Relaxed structures: Ga2SeS

In Ga2SeS, one Se atom in 12 (site 4 of 4) was replaced by Cl or Sb. All runs used one cell of 48 atoms, in which the atoms and the lattice relaxed.

Cl substituting for Se (site 4 of 4) in Ga2SeS (P3m1), 1 in 12, spin-polarized, relaxed in PBE+D3(BJ) (GPAW):
{"group": "P31m", "cell": {"a": 6.403, "c": 31.262}, "sites": [["Cl", "1a", 0, 0, 0.8177], ["Ga", "3c", 0, 0.3333, 0.2913], ["Ga", "3c", 0, 0.3333, 0.2127], ["Ga", "3c", 0, 0.3357, 0.7039], ["Ga", "3c", 0, 0.3575, 0.7827], ["Ga", "3c", 0, 0.6661, 0.9625], ["Ga", "3c", 0, 0.6664, 0.0409], ["Ga", "3c", 0, 0.6666, 0.4632], ["Ga", "3c", 0, 0.6666, 0.5417], ["S", "1a", 0, 0, 0.1789], ["S", "1a", 0, 0, 0.3251], ["S", "1a", 0, 0, 0.6721], ["S", "2b", "1/3", "2/3", 0.1789], ["S", "2b", "1/3", "2/3", 0.3251], ["S", "2b", "1/3", "2/3", 0.6704], ["S", "3c", 0, 0.3332, 0.5756], ["Se", "2b", "1/3", "2/3", 0.8263], ["Se", "3c", 0, 0.3325, 0.9231], ["Se", "3c", 0, 0.3332, 0.0799], ["Se", "3c", 0, 0.3333, 0.4241]]}

Sb substituting for Se (site 4 of 4) in Ga2SeS (P3m1), 1 in 12, relaxed in PBE+D3(BJ) (GPAW):
{"group": "P31m", "cell": {"a": 6.438, "c": 30.984}, "sites": [["Ga", "3c", 0, 0.3324, 0.0391], ["Ga", "3c", 0, 0.3327, 0.96], ["Ga", "3c", 0, 0.3333, 0.4573], ["Ga", "3c", 0, 0.3333, 0.5365], ["Ga", "3c", 0, 0.6656, 0.2952], ["Ga", "3c", 0, 0.6667, 0.788], ["Ga", "3c", 0, 0.6667, 0.7086], ["Ga", "3c", 0, 0.6697, 0.2159], ["S", "1a", 0, 0, 0.3288], ["S", "1a", 0, 0, 0.6749], ["S", "1a", 0, 0, 0.8217], ["S", "2b", "1/3", "2/3", 0.3293], ["S", "2b", "1/3", "2/3", 0.6749], ["S", "2b", "1/3", "2/3", 0.8217], ["S", "3c", 0, 0.6666, 0.4238], ["Sb", "1a", 0, 0, 0.1682], ["Se", "2b", "1/3", "2/3", 0.1786], ["Se", "3c", 0, 0.6659, 0.0782], ["Se", "3c", 0, 0.6661, 0.9209], ["Se", "3c", 0, 0.6667, 0.5757]]}
